Computed properties of Co2B (Pnma)

This crystal was built from Co2B (I4/mcm) by relaxing it anew from a structure of space group Pnma.

Method
VASP relaxed the cell in r2SCAN, with PBE PAW potentials (B, Co), a 520 eV cutoff, Gaussian smearing of 0.1 eV. A copy was also relaxed with PBEsol (VASP).

Computing times, on virtual CPUs of a shared Intel Xeon server
Method | k-points | One run
r2SCAN (VASP) | 6×10×5 | not given
r2SCAN (GPAW) | 6×10×5 | 5 min on 8 CPUs
PBEsol (VASP) | 6×10×5 | not given
OFR2 (VASP) | 6×10×5 | not given
PBEsol+DMFT (w2dynamics) | 10×8×6 | not given
One run is the wall time to compute the 12-atom cell from scratch, at fixed geometry with those k-points, plus any analysis of its bands, orbitals and charges, which differs between methods. DMFT's k-points and times are for primitive cells, which can have fewer atoms, and one run covers its bands and all the iterations of its loop.

r2SCAN tends to overstate a metal's moments. The density of states is a broadened average over interpolated bands, and can be 20% or more from the value at the Fermi level itself. Bulk Co2B (Pnma) was computed with parallel spins. At its relaxed geometry under PBEsol, one antiparallel start ends about 25 meV per magnetic atom higher, and no other order was tried. That test may not hold for r2SCAN, which finds much larger moments.

Structure
The crystal is orthorhombic (Pnma). Its primitive cell in fractional coordinates:
a, b, c = 5.156, 3.298, 6.128 Å; α, β, γ = 90°, 90°, 90°
B 0.753 0.25 0.3848
B 0.247 0.75 0.6152
B 0.747 0.75 0.8848
B 0.253 0.25 0.1152
Co 0.5197 0.25 0.6718
Co 0.4803 0.75 0.3282
Co 0.9803 0.75 0.1718
Co 0.0197 0.25 0.8282
Co 0.6485 0.25 0.0661
Co 0.3515 0.75 0.9339
Co 0.8515 0.75 0.5661
Co 0.1485 0.25 0.4339

Properties
Property | r2SCAN | PBEsol
Formation energy (eV/atom) | −0.113 | −0.261
Spin moment per atom (μB) | 0.70 | 0.44
Volume per atom (Å³) | 8.68 | 8.47
Density of states within 0.4 eV of E_F (states/eV per atom) | 0.81 | 0.99

It has no band gap in r2SCAN, and the states at the Fermi level are mainly Co d. Dynamical mean-field theory (PBEsol+DMFT in w2dynamics; U = 7.3 eV and J = 0.88 eV on Co d) describes the paramagnet at 600 K. Such results depend on U and J. The paramagnet is a Fermi liquid. It has a mass enhancement of 1.6 and no large unscreened d moment.

Experiment
A sample of this composition has been made, with a cell that fits I4/mcm (quoted by Edström et al., 2015).

Stability
At 0 K, the machine-learned potential SevenNet-l3i5 finds almost no stiffness against one strain. In r2SCAN another structure, of space group Fddd, lies 95 meV/atom lower.